Relaxed structures: MnRh2Si

In MnRh2Si, every Rh atom was replaced by Co or Ir. Each began in the structure of MnRh2Si, and the atoms and the lattice relaxed within its symmetry.

MnRh2Si (Fm-3m), spin-polarized, relaxed in r2SCAN (VASP):
{"group": "Fm-3m", "cell": {"a": 5.953}, "sites": [["Mn", "4a", 0, 0, 0], ["Rh", "8c", 0.25, 0.25, 0.25], ["Si", "4b", 0, 0, 0.5]]}

MnRh2Si (Fm-3m), spin-polarized, relaxed in LDA (GPAW):
{"group": "Fm-3m", "cell": {"a": 5.88}, "sites": [["Mn", "4a", 0, 0, 0], ["Rh", "8c", 0.25, 0.25, 0.25], ["Si", "4b", 0, 0, 0.5]]}

MnRh2Si (Fm-3m), spin-polarized, relaxed in TPSS (VASP):
{"group": "Fm-3m", "cell": {"a": 5.943}, "sites": [["Mn", "4a", 0, 0, 0], ["Rh", "8c", 0.25, 0.25, 0.25], ["Si", "4b", 0, 0, 0.5]]}

MnRh2Si (Fm-3m), spin-polarized, relaxed in OFR2 (VASP):
{"group": "Fm-3m", "cell": {"a": 5.924}, "sites": [["Mn", "4a", 0, 0, 0], ["Rh", "8c", 0.25, 0.25, 0.25], ["Si", "4b", 0, 0, 0.5]]}

MnCo2Si (Fm-3m), spin-polarized, relaxed in r2SCAN (VASP):
{"group": "Fm-3m", "cell": {"a": 5.585}, "sites": [["Co", "8c", 0.25, 0.25, 0.25], ["Mn", "4a", 0, 0, 0], ["Si", "4b", 0, 0, 0.5]]}

MnCo2Si (Fm-3m), spin-polarized, relaxed in TPSS (VASP):
{"group": "Fm-3m", "cell": {"a": 5.578}, "sites": [["Co", "8c", 0.25, 0.25, 0.25], ["Mn", "4a", 0, 0, 0], ["Si", "4b", 0, 0, 0.5]]}

MnCo2Si (Fm-3m), spin-polarized, relaxed in OFR2 (VASP):
{"group": "Fm-3m", "cell": {"a": 5.56}, "sites": [["Co", "8c", 0.25, 0.25, 0.25], ["Mn", "4a", 0, 0, 0], ["Si", "4b", 0, 0, 0.5]]}

MnIr2Si (Fm-3m), spin-polarized, unstable to distortion according to a learned potential, relaxed in PBEsol (VASP):
{"group": "Fm-3m", "cell": {"a": 5.964}, "sites": [["Ir", "8c", 0.25, 0.25, 0.25], ["Mn", "4a", 0, 0, 0], ["Si", "4b", 0, 0, 0.5]]}

MnIr2Si (Fm-3m), spin-polarized, unstable to distortion according to a learned potential, relaxed in LDA (GPAW):
{"group": "Fm-3m", "cell": {"a": 5.918}, "sites": [["Ir", "8c", 0.25, 0.25, 0.25], ["Mn", "4a", 0, 0, 0], ["Si", "4b", 0, 0, 0.5]]}

MnIr2Si (Fm-3m), spin-polarized, unstable to distortion according to a learned potential, relaxed in TPSS (VASP):
{"group": "Fm-3m", "cell": {"a": 5.993}, "sites": [["Ir", "8c", 0.25, 0.25, 0.25], ["Mn", "4a", 0, 0, 0], ["Si", "4b", 0, 0, 0.5]]}

MnIr2Si (Fm-3m), spin-polarized, unstable to distortion according to a learned potential, relaxed in OFR2 (VASP):
{"group": "Fm-3m", "cell": {"a": 5.972}, "sites": [["Ir", "8c", 0.25, 0.25, 0.25], ["Mn", "4a", 0, 0, 0], ["Si", "4b", 0, 0, 0.5]]}

MnCo2Si (Fm-3m), held on the lattice of MnRh2Si, spin-polarized, relaxed in r2SCAN (VASP):
{"group": "Fm-3m", "cell": {"a": 5.953}, "sites": [["Co", "8c", 0.25, 0.25, 0.25], ["Mn", "4a", 0, 0, 0], ["Si", "4b", 0, 0, 0.5]]}

MnCo2Si (Fm-3m), held on the lattice of MnRh2Si, spin-polarized, relaxed in PBEsol (VASP):
{"group": "Fm-3m", "cell": {"a": 5.913}, "sites": [["Co", "8c", 0.25, 0.25, 0.25], ["Mn", "4a", 0, 0, 0], ["Si", "4b", 0, 0, 0.5]]}

MnCo2Si (Fm-3m), held on the lattice of MnRh2Si, spin-polarized, relaxed in LDA (GPAW):
{"group": "Fm-3m", "cell": {"a": 5.881}, "sites": [["Co", "8c", 0.25, 0.25, 0.25], ["Mn", "4a", 0, 0, 0], ["Si", "4b", 0, 0, 0.5]]}

MnCo2Si (Fm-3m), held on the lattice of MnRh2Si, spin-polarized, relaxed in TPSS (VASP):
{"group": "Fm-3m", "cell": {"a": 5.943}, "sites": [["Co", "8c", 0.25, 0.25, 0.25], ["Mn", "4a", 0, 0, 0], ["Si", "4b", 0, 0, 0.5]]}

MnCo2Si (Fm-3m), held on the lattice of MnRh2Si, spin-polarized, relaxed in OFR2 (VASP):
{"group": "Fm-3m", "cell": {"a": 5.924}, "sites": [["Co", "8c", 0.25, 0.25, 0.25], ["Mn", "4a", 0, 0, 0], ["Si", "4b", 0, 0, 0.5]]}
